WFe2ScN (P4/mmm)

This crystal was built from MoFe2GaN (P4/mmm) by replacing Ga by Sc, then replacing Mo by W.

Our DFT code relaxed the cell in r2SCAN, with our DFT code's soft PAW datasets, plane waves to 500 eV, Gaussian smearing of 0.1 eV. A copy was also relaxed with the hybrid HSE06 (our DFT code) and PBEsol (our DFT code).

Computing times, on virtual CPUs of a shared AMD EPYC server
Method | k-points | One run
r2SCAN (our DFT code) | 8×8×4 | 1.8 min on 1 CPU
r2SCAN (VASP) | 8×8×4 | not given
PBEsol (our DFT code) | 8×8×4 | 64 s on 1 CPU
r2SCAN+SOC (VASP) | 8×8×4 | not given
r2SCAN (our DFT code, second run) | 8×8×4 | 85 s on 1 CPU
TM (VASP) | 8×8×4 | not given
HSE06 (our DFT code) | 8×8×4 | 2.2 min on 12 CPUs
PBEsol+DMFT (w2dynamics) | 14×14×14 | not given
One run is the wall time to compute the 10-atom cell from scratch, at fixed geometry with those k-points, plus any analysis of its bands, orbitals and charges, which differs between methods. DMFT's k-points and times are for primitive cells, which can have fewer atoms, and one run covers its bands and all the iterations of its loop.

r2SCAN tends to overstate a metal's moments. HSE06 tends to make a metal's bands too wide and its moments too large, so a GGA is often nearer to measurement. Bulk WFe2ScN was computed with one antiparallel order, which can lower its symmetry. At its relaxed geometry under PBEsol, the parallel order ends about 40 meV per magnetic atom higher, and no other order was tried. That test may not hold for r2SCAN, which finds much larger moments.

The crystal is tetragonal (P4/mmm). Its 10-atom cell in POSCAR format:
WFe2ScN
1.0
3.9994 0 0
0 3.9994 0
0 0 8.1277
N Fe Sc W
2 4 2 2
Direct
0 0 0.25
0 0 0.75
0 0.5 0.25
0.5 0 0.25
0 0.5 0.75
0.5 0 0.75
0.5 0.5 0
0.5 0.5 0.5
0 0 0
0 0 0.5

Formation energy (eV/atom): r2SCAN gives −0.084, PBEsol gives −0.210
Spin moment per atom (μB): r2SCAN gives 0.00, HSE06 gives 0.07, PBEsol gives 0.00
Volume per atom (Å³): r2SCAN gives 13.00, PBEsol gives 12.20
Bulk modulus (GPa): PBEsol gives 198

It has no band gap in r2SCAN, and the states at the Fermi level are mainly Fe d and W d. It has none in HSE06 either. The machine-learned potential PET-OMat-S disagrees on the bulk modulus, giving 121 GPa. Dynamical mean-field theory (PBEsol+DMFT in w2dynamics; U = 7.2 eV and J = 0.82 eV on Fe d; a static U of 6 eV on N p) describes the paramagnet at 600 K. Such results depend on U and J, and some true Mott insulators stay metals. The paramagnet is a metal whose quasiparticles are damped, so its mass enhancement is rough. It has a mass enhancement of 2.7 and unscreened d moments of up to 1.4 μB.

At 0 K, r2SCAN finds no imaginary vibration at the zone centre.